Relaxed structures: La2IrIn8

Biaxial strain was applied to La2IrIn8 in the (001) plane. Positive strain is tensile. The atoms and the rest of the lattice relaxed, so that the only stress is the imposed one.

La2IrIn8 (P4/mmm), relaxed in vdW-DF-cx (Quantum ESPRESSO):
{"group": "P4/mmm", "cell": {"a": 4.69, "c": 12.282}, "sites": [["In", "2f", 0, 0.5, 0], ["In", "2h", 0.5, 0.5, 0.1929], ["In", "4i", 0, 0.5, 0.3805], ["Ir", "1b", 0, 0, 0.5], ["La", "2g", 0, 0, 0.1948]]}

La2IrIn8 (P4/mmm), relaxed in SCAN (VASP):
{"group": "P4/mmm", "cell": {"a": 4.695, "c": 12.41}, "sites": [["In", "2f", 0, 0.5, 0], ["In", "2h", 0.5, 0.5, 0.1934], ["In", "4i", 0, 0.5, 0.3837], ["Ir", "1b", 0, 0, 0.5], ["La", "2g", 0, 0, 0.1966]]}

La2IrIn8 (P4/mmm), relaxed in optB88-vdW (SIESTA):
{"group": "P4/mmm", "cell": {"a": 4.778, "c": 12.526}, "sites": [["In", "2f", 0, 0.5, 0], ["In", "2h", 0.5, 0.5, 0.1928], ["In", "4i", 0, 0.5, 0.381], ["Ir", "1b", 0, 0, 0.5], ["La", "2g", 0, 0, 0.1956]]}

La2IrIn8 (P4/mmm), +1.2% biaxial strain in the (001) plane, relaxed in r2SCAN (VASP):
{"group": "P4/mmm", "cell": {"a": 4.789, "c": 12.324}, "sites": [["In", "2f", 0, 0.5, 0], ["In", "2h", 0.5, 0.5, 0.1945], ["In", "4i", 0, 0.5, 0.382], ["Ir", "1b", 0, 0, 0.5], ["La", "2g", 0, 0, 0.1958]]}

La2IrIn8 (P4/mmm), +1.2% biaxial strain in the (001) plane, relaxed in PBEsol (GPAW):
{"group": "P4/mmm", "cell": {"a": 4.731, "c": 12.126}, "sites": [["In", "2f", 0, 0.5, 0], ["In", "2h", 0.5, 0.5, 0.1932], ["In", "4i", 0, 0.5, 0.3804], ["Ir", "1b", 0, 0, 0.5], ["La", "2g", 0, 0, 0.1951]]}

La2IrIn8 (P4/mmm), +1.2% biaxial strain in the (001) plane, relaxed in optB88-vdW (SIESTA):
{"group": "P4/mmm", "cell": {"a": 4.835, "c": 12.406}, "sites": [["In", "2f", 0, 0.5, 0], ["In", "2h", 0.5, 0.5, 0.1928], ["In", "4i", 0, 0.5, 0.3808], ["Ir", "1b", 0, 0, 0.5], ["La", "2g", 0, 0, 0.1959]]}

La2IrIn8 (P4/mmm), +2.4% biaxial strain in the (001) plane, relaxed in r2SCAN (VASP):
{"group": "P4/mmm", "cell": {"a": 4.845, "c": 12.213}, "sites": [["In", "2f", 0, 0.5, 0], ["In", "2h", 0.5, 0.5, 0.1946], ["In", "4i", 0, 0.5, 0.3817], ["Ir", "1b", 0, 0, 0.5], ["La", "2g", 0, 0, 0.1961]]}

La2IrIn8 (P4/mmm), +2.4% biaxial strain in the (001) plane, relaxed in PBEsol (GPAW):
{"group": "P4/mmm", "cell": {"a": 4.787, "c": 12.007}, "sites": [["In", "2f", 0, 0.5, 0], ["In", "2h", 0.5, 0.5, 0.1934], ["In", "4i", 0, 0.5, 0.38], ["Ir", "1b", 0, 0, 0.5], ["La", "2g", 0, 0, 0.1952]]}

La2IrIn8 (P4/mmm), +2.4% biaxial strain in the (001) plane, relaxed in optB88-vdW (SIESTA):
{"group": "P4/mmm", "cell": {"a": 4.892, "c": 12.292}, "sites": [["In", "2f", 0, 0.5, 0], ["In", "2h", 0.5, 0.5, 0.1928], ["In", "4i", 0, 0.5, 0.3804], ["Ir", "1b", 0, 0, 0.5], ["La", "2g", 0, 0, 0.196]]}

La2IrIn8 (P4/mmm), +3.6% biaxial strain in the (001) plane, relaxed in r2SCAN (VASP):
{"group": "P4/mmm", "cell": {"a": 4.902, "c": 12.09}, "sites": [["In", "2f", 0, 0.5, 0], ["In", "2h", 0.5, 0.5, 0.1945], ["In", "4i", 0, 0.5, 0.3811], ["Ir", "1b", 0, 0, 0.5], ["La", "2g", 0, 0, 0.196]]}

La2IrIn8 (P4/mmm), +3.6% biaxial strain in the (001) plane, relaxed in PBEsol (GPAW):
{"group": "P4/mmm", "cell": {"a": 4.843, "c": 11.886}, "sites": [["In", "2f", 0, 0.5, 0], ["In", "2h", 0.5, 0.5, 0.1932], ["In", "4i", 0, 0.5, 0.3796], ["Ir", "1b", 0, 0, 0.5], ["La", "2g", 0, 0, 0.1953]]}

La2IrIn8 (P4/mmm), +3.6% biaxial strain in the (001) plane, relaxed in vdW-DF-cx (Quantum ESPRESSO):
{"group": "P4/mmm", "cell": {"a": 4.859, "c": 11.939}, "sites": [["In", "2f", 0, 0.5, 0], ["In", "2h", 0.5, 0.5, 0.193], ["In", "4i", 0, 0.5, 0.3796], ["Ir", "1b", 0, 0, 0.5], ["La", "2g", 0, 0, 0.1953]]}

La2IrIn8 (P4/mmm), +3.6% biaxial strain in the (001) plane, relaxed in SCAN (VASP):
{"group": "P4/mmm", "cell": {"a": 4.865, "c": 12.048}, "sites": [["In", "2f", 0, 0.5, 0], ["In", "2h", 0.5, 0.5, 0.196], ["In", "4i", 0, 0.5, 0.3821], ["Ir", "1b", 0, 0, 0.5], ["La", "2g", 0, 0, 0.1971]]}

La2IrIn8 (P4/mmm), +3.6% biaxial strain in the (001) plane, relaxed in optB88-vdW (SIESTA):
{"group": "P4/mmm", "cell": {"a": 4.95, "c": 12.168}, "sites": [["In", "2f", 0, 0.5, 0], ["In", "2h", 0.5, 0.5, 0.1926], ["In", "4i", 0, 0.5, 0.38], ["Ir", "1b", 0, 0, 0.5], ["La", "2g", 0, 0, 0.1961]]}

La2IrIn8 (P4/mmm), +3.6% biaxial strain in the (001) plane, other dimensions held, relaxed in r2SCAN (VASP):
{"group": "P4/mmm", "cell": {"a": 4.902, "c": 12.425}, "sites": [["In", "2f", 0, 0.5, 0], ["In", "2h", 0.5, 0.5, 0.1953], ["In", "4i", 0, 0.5, 0.383], ["Ir", "1b", 0, 0, 0.5], ["La", "2g", 0, 0, 0.1975]]}

La2IrIn8 (P4/mmm), +3.6% biaxial strain in the (001) plane, other dimensions held, relaxed in PBEsol (GPAW):
{"group": "P4/mmm", "cell": {"a": 4.843, "c": 12.238}, "sites": [["In", "2f", 0, 0.5, 0], ["In", "2h", 0.5, 0.5, 0.1942], ["In", "4i", 0, 0.5, 0.3816], ["Ir", "1b", 0, 0, 0.5], ["La", "2g", 0, 0, 0.1968]]}

La2IrIn8 (P4/mmm), +3.6% biaxial strain in the (001) plane, other dimensions held, relaxed in optB88-vdW (SIESTA):
{"group": "P4/mmm", "cell": {"a": 4.95, "c": 12.525}, "sites": [["In", "2f", 0, 0.5, 0], ["In", "2h", 0.5, 0.5, 0.1934], ["In", "4i", 0, 0.5, 0.3819], ["Ir", "1b", 0, 0, 0.5], ["La", "2g", 0, 0, 0.1978]]}
